Relaxed structures: Cs3NaS2

In Cs3NaS2, every Cs atom was replaced by Rb or Tl. Each began in the structure of Cs3NaS2, and the atoms and the lattice relaxed within its symmetry.

Rb3NaS2 (P-4m2), unstable to distortion according to a learned potential, relaxed in PBEsol (VASP):
{"group": "P-4m2", "cell": {"a": 5.271, "c": 7.434}, "sites": [["Na", "1d", 0, 0, 0.5], ["Rb", "1a", 0, 0, 0], ["Rb", "1b", 0.5, 0.5, 0], ["Rb", "1c", 0.5, 0.5, 0.5], ["S", "2g", 0, 0.5, 0.7349]]}

Tl3NaS2 (P-4m2), unstable to distortion according to a learned potential, relaxed in PBEsol (VASP):
{"group": "P-4m2", "cell": {"a": 4.94, "c": 7.143}, "sites": [["Na", "1d", 0, 0, 0.5], ["S", "2g", 0, 0.5, 0.7297], ["Tl", "1a", 0, 0, 0], ["Tl", "1b", 0.5, 0.5, 0], ["Tl", "1c", 0.5, 0.5, 0.5]]}

Rb3NaS2 (P-4m2), held on the lattice of Cs3NaS2, relaxed in r2SCAN (VASP):
{"group": "P-4m2", "cell": {"a": 5.585, "c": 7.862}, "sites": [["Na", "1d", 0, 0, 0.5], ["Rb", "1a", 0, 0, 0], ["Rb", "1b", 0.5, 0.5, 0], ["Rb", "1c", 0.5, 0.5, 0.5], ["S", "2g", 0, 0.5, 0.736]]}

Rb3NaS2 (P-4m2), held on the lattice of Cs3NaS2, relaxed in PBEsol (VASP):
{"group": "P-4m2", "cell": {"a": 5.495, "c": 7.737}, "sites": [["Na", "1d", 0, 0, 0.5], ["Rb", "1a", 0, 0, 0], ["Rb", "1b", 0.5, 0.5, 0], ["Rb", "1c", 0.5, 0.5, 0.5], ["S", "2g", 0, 0.5, 0.7369]]}
